Relaxed structures: CuInSTe

Films of CuInSTe with (11-20) faces were cut to different thicknesses. Each has the bulk's composition, and bare surfaces. Indices refer to the conventional cell of the ordered crystal (R3m). The in-plane lattice was held at the bulk's, and all atoms relaxed.

The (11-20) surface of CuInSTe (R3m), 4.2 Å film, relaxed in PBEsol (GPAW):
8
Lattice="7.1385 -0.0013 0 -2.4381 6.804 0 0 0 15.0886" pbc="T T F"
Te -1.144 5.565 6.046
S 3.848 2.618 6.699
In 3.223 0.285 7.15
Cu 5.869 3.436 7.359
Cu 7.088 0.034 7.729
In 2.004 3.687 7.939
S 2.629 6.02 8.389
Te 0.075 2.163 9.043

The (11-20) surface of CuInSTe (R3m), 6.3 Å film, relaxed in PBEsol (GPAW):
12
Lattice="7.1385 -0.0013 0 -2.4381 6.804 0 0 0 17.1773" pbc="T T F"
Te -1.364 5.796 6.178
S 3.718 2.617 6.539
In 3.332 0.223 6.948
Cu 5.642 3.526 7.138
Te 0.056 2.263 8.589
In 2.507 3.453 8.589
S 2.674 6.034 8.589
Cu -2.083 6.445 8.589
Cu 5.642 3.526 10.039
In 3.332 0.223 10.229
S 3.718 2.617 10.638
Te -1.364 5.796 10.999

The (11-20) surface of CuInSTe (R3m), 8.4 Å film, relaxed in PBEsol (GPAW):
16
Lattice="7.1385 -0.0013 0 -2.4381 6.804 0 0 0 19.2659" pbc="T T F"
Te -1.393 5.696 5.975
S 3.715 2.544 6.679
In 3.046 0.198 7.205
Cu 5.651 3.519 7.165
Cu -2.175 6.641 8.242
In 2.512 3.54 8.582
S 2.633 6.108 8.556
Te 0.025 2.368 8.771
Te -1.195 5.77 10.495
In 3.731 0.138 10.684
S 3.852 2.706 10.71
Cu -0.955 3.239 11.024
Cu 6.87 0.117 12.101
In 1.827 3.6 12.061
S 2.496 5.946 12.587
Te -0.174 2.294 13.291
